Relaxed structures: TaV3O8

Biaxial strain was applied to TaV3O8 in the (100) plane. Positive strain is tensile. Indices refer to the conventional cell of the ordered crystal (Cmmm). On the tetragonal axes of the simpler crystal in which V and Ta aren't told apart, (100) is of the type {110}. The atoms and the rest of the lattice relaxed, so that the only stress is the imposed one.

TaV3O8 (Cmmm), -1.6% biaxial strain in the (100) plane, spin-polarized, relaxed in PBEsol (VASP):
{"group": "P2/m", "cell": {"a": 4.576, "b": 5.707, "c": 4.577, "beta": 90.96}, "sites": [["O", "2m", 0.2948, 0, 0.7049], ["O", "2n", 0.3059, 0.5, 0.6938], ["O", "4o", 0.205, 0.244, 0.2046], ["Ta", "1b", 0, 0.5, 0], ["V", "1a", 0, 0, 0], ["V", "2l", 0.5, 0.2351, 0.5]]}

TaV3O8 (Cmmm), -0.8% biaxial strain in the (100) plane, spin-polarized, relaxed in PBEsol (VASP):
{"group": "P2/m", "cell": {"a": 4.587, "b": 5.753, "c": 4.589, "beta": 90.33}, "sites": [["O", "2m", 0.2954, 0, 0.7043], ["O", "2n", 0.3068, 0.5, 0.693], ["O", "4o", 0.204, 0.2446, 0.2037], ["Ta", "1b", 0, 0.5, 0], ["V", "1a", 0, 0, 0], ["V", "2l", 0.5, 0.2353, 0.5]]}

TaV3O8 (Cmmm), +0.8% biaxial strain in the (100) plane, spin-polarized, relaxed in PBEsol (VASP):
{"group": "Cmmm", "cell": {"a": 6.47, "b": 6.574, "c": 5.846}, "sites": [["O", "4g", 0.2031, 0.5, 0], ["O", "4h", 0.1914, 0.5, 0.5], ["O", "8n", 0, 0.2019, 0.2457], ["Ta", "2d", 0, 0, 0.5], ["V", "2a", 0, 0, 0], ["V", "4l", 0, 0.5, 0.2357]]}

TaV3O8 (Cmmm), +1.6% biaxial strain in the (100) plane, spin-polarized, relaxed in PBEsol (VASP):
{"group": "Cmmm", "cell": {"a": 6.451, "b": 6.626, "c": 5.892}, "sites": [["O", "4g", 0.2024, 0.5, 0], ["O", "4h", 0.1905, 0.5, 0.5], ["O", "8n", 0, 0.2007, 0.2463], ["Ta", "2d", 0, 0, 0.5], ["V", "2a", 0, 0, 0], ["V", "4l", 0, 0.5, 0.2359]]}

TaV3O8 (Cmmm), +1.6% biaxial strain in the (100) plane, other dimensions held, spin-polarized, relaxed in PBEsol (VASP):
{"group": "Cmmm", "cell": {"a": 6.488, "b": 6.626, "c": 5.892}, "sites": [["O", "4g", 0.2023, 0.5, 0], ["O", "4h", 0.191, 0.5, 0.5], ["O", "8n", 0, 0.2006, 0.2462], ["Ta", "2d", 0, 0, 0.5], ["V", "2a", 0, 0, 0], ["V", "4l", 0, 0.5, 0.2359]]}
